Relaxed structures: Ba2PbZr3O9

Biaxial strain was applied to Ba2PbZr3O9 in the (100) plane. Positive strain is tensile. Indices refer to the conventional cell of the ordered crystal (C2). On the cubic axes of the simpler crystal in which Ba and Pb aren't told apart, (100) is of the type {211}. The atoms and the rest of the lattice relaxed, so that the only stress is the imposed one.

Ba2PbZr3O9 (C2), relaxed in r2SCAN (VASP):
{"group": "C2", "cell": {"a": 10.268, "b": 5.967, "c": 7.263, "beta": 90.09}, "sites": [["Ba", "4c", 0.1667, 0.0996, 0.1684], ["O", "2b", 0, 0.0649, 0.5], ["O", "4c", 0.0775, 0.8345, 0.8266], ["O", "4c", 0.0828, 0.3315, 0.837], ["O", "4c", 0.1719, 0.5798, 0.1576], ["O", "4c", 0.2382, 0.8224, 0.5024], ["Pb", "2b", 0, 0.6634, 0.5], ["Zr", "2a", 0, 0.5908, 0], ["Zr", "4c", 0.1684, 0.0996, 0.6684]]}

Ba2PbZr3O9 (C2), +1.2% biaxial strain in the (100) plane, relaxed in r2SCAN (VASP):
{"group": "C2", "cell": {"a": 10.184, "b": 6.038, "c": 7.351, "beta": 90.05}, "sites": [["Ba", "4c", 0.1671, 0.1022, 0.169], ["O", "2b", 0, 0.0638, 0.5], ["O", "4c", 0.0768, 0.8324, 0.8257], ["O", "4c", 0.0828, 0.3298, 0.8375], ["O", "4c", 0.1726, 0.5766, 0.1565], ["O", "4c", 0.2388, 0.8232, 0.5007], ["Pb", "2b", 0, 0.6684, 0.5], ["Zr", "2a", 0, 0.5912, 0], ["Zr", "4c", 0.1685, 0.1011, 0.6689]]}

Ba2PbZr3O9 (C2), +1.2% biaxial strain in the (100) plane, relaxed in PBEsol (VASP):
{"group": "C2", "cell": {"a": 10.121, "b": 6.009, "c": 7.309, "beta": 90.05}, "sites": [["Ba", "4c", 0.1669, 0.1046, 0.1689], ["O", "2b", 0, 0.0662, 0.5], ["O", "4c", 0.0754, 0.8322, 0.8241], ["O", "4c", 0.0819, 0.329, 0.8379], ["O", "4c", 0.174, 0.5732, 0.154], ["O", "4c", 0.2383, 0.8236, 0.5009], ["Pb", "2b", 0, 0.6683, 0.5], ["Zr", "2a", 0, 0.5916, 0], ["Zr", "4c", 0.1683, 0.1015, 0.6688]]}

Ba2PbZr3O9 (C2), +2.4% biaxial strain in the (100) plane, relaxed in r2SCAN (VASP):
{"group": "C2", "cell": {"a": 10.106, "b": 6.11, "c": 7.438, "beta": 90.1}, "sites": [["Ba", "4c", 0.1676, 0.1055, 0.1696], ["O", "2b", 0, 0.0628, 0.5], ["O", "4c", 0.0758, 0.83, 0.8249], ["O", "4c", 0.0828, 0.328, 0.8376], ["O", "4c", 0.1734, 0.5726, 0.1551], ["O", "4c", 0.2392, 0.8233, 0.4988], ["Pb", "2b", 0, 0.6735, 0.5], ["Zr", "2a", 0, 0.5923, 0], ["Zr", "4c", 0.1686, 0.1033, 0.6695]]}

Ba2PbZr3O9 (C2), +2.4% biaxial strain in the (100) plane, relaxed in PBEsol (VASP):
{"group": "C2", "cell": {"a": 10.039, "b": 6.08, "c": 7.396, "beta": 90.06}, "sites": [["Ba", "4c", 0.1675, 0.1083, 0.1697], ["O", "2b", 0, 0.065, 0.5], ["O", "4c", 0.0747, 0.8296, 0.8233], ["O", "4c", 0.082, 0.3273, 0.8382], ["O", "4c", 0.1746, 0.5689, 0.1529], ["O", "4c", 0.2391, 0.8243, 0.4991], ["Pb", "2b", 0, 0.6732, 0.5], ["Zr", "2a", 0, 0.5924, 0], ["Zr", "4c", 0.1684, 0.1034, 0.6694]]}

Ba2PbZr3O9 (C2), +3.6% biaxial strain in the (100) plane, relaxed in r2SCAN (VASP):
{"group": "C2", "cell": {"a": 10.033, "b": 6.182, "c": 7.525, "beta": 90.29}, "sites": [["Ba", "4c", 0.1682, 0.1095, 0.1705], ["O", "2b", 0, 0.0617, 0.5], ["O", "4c", 0.0747, 0.8271, 0.8245], ["O", "4c", 0.0828, 0.326, 0.8373], ["O", "4c", 0.1743, 0.5683, 0.1536], ["O", "4c", 0.2396, 0.8227, 0.4967], ["Pb", "2b", 0, 0.6784, 0.5], ["Zr", "2a", 0, 0.5943, 0], ["Zr", "4c", 0.1686, 0.1063, 0.6702]]}

Ba2PbZr3O9 (C2), +3.6% biaxial strain in the (100) plane, relaxed in PBEsol (VASP):
{"group": "C2", "cell": {"a": 9.962, "b": 6.151, "c": 7.482, "beta": 90.19}, "sites": [["Ba", "4c", 0.1681, 0.1124, 0.1706], ["O", "2b", 0, 0.0637, 0.5], ["O", "4c", 0.0737, 0.8267, 0.8227], ["O", "4c", 0.082, 0.3254, 0.838], ["O", "4c", 0.1754, 0.5646, 0.1517], ["O", "4c", 0.2397, 0.824, 0.4972], ["Pb", "2b", 0, 0.678, 0.5], ["Zr", "2a", 0, 0.594, 0], ["Zr", "4c", 0.1684, 0.106, 0.6701]]}

Ba2PbZr3O9 (C2), +3.6% biaxial strain in the (100) plane, other dimensions held, relaxed in r2SCAN (VASP):
{"group": "C2", "cell": {"a": 10.268, "b": 6.182, "c": 7.525, "beta": 90.1}, "sites": [["Ba", "4c", 0.1676, 0.1101, 0.1703], ["O", "2b", 0, 0.0625, 0.5], ["O", "4c", 0.0762, 0.8257, 0.8257], ["O", "4c", 0.0833, 0.3237, 0.8384], ["O", "4c", 0.1733, 0.571, 0.155], ["O", "4c", 0.2391, 0.8212, 0.4963], ["Pb", "2b", 0, 0.6824, 0.5], ["Zr", "2a", 0, 0.5941, 0], ["Zr", "4c", 0.1694, 0.1059, 0.6709]]}

Ba2PbZr3O9 (C2), +3.6% biaxial strain in the (100) plane, other dimensions held, relaxed in PBEsol (VASP):
{"group": "C2", "cell": {"a": 10.209, "b": 6.151, "c": 7.482, "beta": 90.14}, "sites": [["Ba", "4c", 0.1675, 0.1132, 0.1703], ["O", "2b", 0, 0.0648, 0.5], ["O", "4c", 0.0756, 0.8252, 0.8243], ["O", "4c", 0.0825, 0.3227, 0.8393], ["O", "4c", 0.1741, 0.5678, 0.1536], ["O", "4c", 0.2389, 0.8222, 0.4966], ["Pb", "2b", 0, 0.6823, 0.5], ["Zr", "2a", 0, 0.5935, 0], ["Zr", "4c", 0.1691, 0.1055, 0.6706]]}
